Relaxed structures: AuCuO

One point defect at a time was put into AuCuO: O vacancy; Cu vacancy; Au vacancy. The perfect cell has 24 atoms. Its lattice was held, and the atoms relaxed.

AuCuO (Cmme), relaxed in PBEsol (Quantum ESPRESSO):
{"group": "Cmme", "cell": {"a": 6.065, "b": 6.902, "c": 4.246}, "sites": [["Au", "4d", 0, 0, 0.5], ["Cu", "4e", 0.25, 0.25, 0], ["O", "4g", 0, 0.25, 0.2407]]}

A neutral O vacancy in AuCuO (Cmme), 24-atom cell, relaxed in PBEsol (Quantum ESPRESSO):
{"group": "Fmm2", "cell": {"a": 12.13, "b": 13.804, "c": 8.492}, "sites": [["Au", "8c", 0, 0.0995, 0.8471], ["Au", "8c", 0, 0.1284, 0.3785], ["Au", "16e", 0.2493, 0.1245, 0.3802], ["Cu", "8d", 0.1042, 0, 0.6392], ["Cu", "8d", 0.1275, 0, 0.1258], ["Cu", "16e", 0.1225, 0.2467, 0.1229], ["O", "4a", 0, 0, 0.2473], ["O", "8b", 0.25, 0.25, 0.2449], ["O", "8c", 0, 0.2393, 0.995], ["O", "8d", 0.24, 0, 0.5164]]}

A neutral Cu vacancy in AuCuO (Cmme), 24-atom cell, relaxed in PBEsol (Quantum ESPRESSO):
{"group": "C2/m", "cell": {"a": 8.492, "b": 13.804, "c": 7.404, "beta": 125.0}, "sites": [["Au", "8j", 0.1157, 0.3718, 0.2452], ["Au", "8j", 0.1197, 0.1204, 0.2586], ["Cu", "2d", 0, 0.5, 0.5], ["Cu", "4e", 0.25, 0.25, 0], ["Cu", "4h", 0, 0.2546, 0.5], ["Cu", "4i", 0.2428, 0, 0.9844], ["O", "4i", 0.0069, 0, 0.7258], ["O", "4i", 0.012, 0.5, 0.7575], ["O", "8j", 0.2499, 0.2457, 0.25]]}

A neutral Au vacancy in AuCuO (Cmme), 24-atom cell, relaxed in PBEsol (Quantum ESPRESSO):
{"group": "C2/m", "cell": {"a": 8.492, "b": 12.13, "c": 8.103, "beta": 121.6}, "sites": [["Au", "2b", 0, 0.5, 0], ["Au", "4f", 0.25, 0.25, 0.5], ["Au", "4g", 0, 0.2549, 0], ["Au", "4i", 0.2383, 0, 0.48], ["Cu", "8j", 0.13, 0.1298, 0.7387], ["Cu", "8j", 0.1468, 0.379, 0.7645], ["O", "4i", 0.2216, 0, 0.2219], ["O", "4i", 0.2452, 0, 0.7403], ["O", "8j", 0.0127, 0.2549, 0.7518]]}
